Relaxed structures: Pb6SSe2Te3

Biaxial strain was applied to Pb6SSe2Te3 in the (100) plane. Positive strain is tensile. Indices refer to the conventional cell of the ordered crystal (C2). The atoms and the rest of the lattice relaxed, so that the only stress is the imposed one.

Pb6SSe2Te3 (C2), +0.8% biaxial strain in the (100) plane, relaxed in PBE (VASP):
{"group": "C2", "cell": {"a": 7.748, "b": 13.716, "c": 7.86, "beta": 109.8}, "sites": [["Pb", "4c", 0.236, 0.7545, 0.7597], ["Pb", "4c", 0.2385, 0.9043, 0.2347], ["Pb", "4c", 0.248, 0.5716, 0.2517], ["S", "2a", 0, 0.7613, 0], ["Se", "2a", 0, 0.4199, 0], ["Se", "2b", 0, 0.9264, 0.5], ["Te", "2a", 0, 0.0934, 0], ["Te", "2b", 0, 0.2506, 0.5], ["Te", "2b", 0, 0.5876, 0.5]]}

Pb6SSe2Te3 (C2), +1.6% biaxial strain in the (100) plane, relaxed in PBE (VASP):
{"group": "C2", "cell": {"a": 7.706, "b": 13.825, "c": 7.922, "beta": 109.97}, "sites": [["Pb", "4c", 0.2362, 0.7536, 0.7601], ["Pb", "4c", 0.2392, 0.9038, 0.2338], ["Pb", "4c", 0.2497, 0.57, 0.2538], ["S", "2a", 0, 0.7638, 0], ["Se", "2a", 0, 0.4207, 0], ["Se", "2b", 0, 0.9265, 0.5], ["Te", "2a", 0, 0.094, 0], ["Te", "2b", 0, 0.2512, 0.5], ["Te", "2b", 0, 0.589, 0.5]]}

Pb6SSe2Te3 (C2), +2.4% biaxial strain in the (100) plane, relaxed in PBE (VASP):
{"group": "C2", "cell": {"a": 7.663, "b": 13.934, "c": 7.984, "beta": 110.14}, "sites": [["Pb", "4c", 0.2365, 0.7528, 0.7603], ["Pb", "4c", 0.2398, 0.9033, 0.233], ["Pb", "4c", 0.2489, 0.0685, 0.7444], ["S", "2a", 0, 0.7662, 0], ["Se", "2a", 0, 0.4214, 0], ["Se", "2b", 0, 0.9266, 0.5], ["Te", "2a", 0, 0.0946, 0], ["Te", "2b", 0, 0.2518, 0.5], ["Te", "2b", 0, 0.5904, 0.5]]}

Pb6SSe2Te3 (C2), +2.4% biaxial strain in the (100) plane, other dimensions held, relaxed in PBE (VASP):
{"group": "C2", "cell": {"a": 7.812, "b": 13.934, "c": 7.984, "beta": 110.08}, "sites": [["Pb", "4c", 0.2375, 0.7522, 0.7602], ["Pb", "4c", 0.2396, 0.9028, 0.2314], ["Pb", "4c", 0.2476, 0.0674, 0.7426], ["S", "2a", 0, 0.768, 0], ["Se", "2a", 0, 0.4224, 0], ["Se", "2b", 0, 0.9263, 0.5], ["Te", "2a", 0, 0.0946, 0], ["Te", "2b", 0, 0.2523, 0.5], ["Te", "2b", 0, 0.5916, 0.5]]}
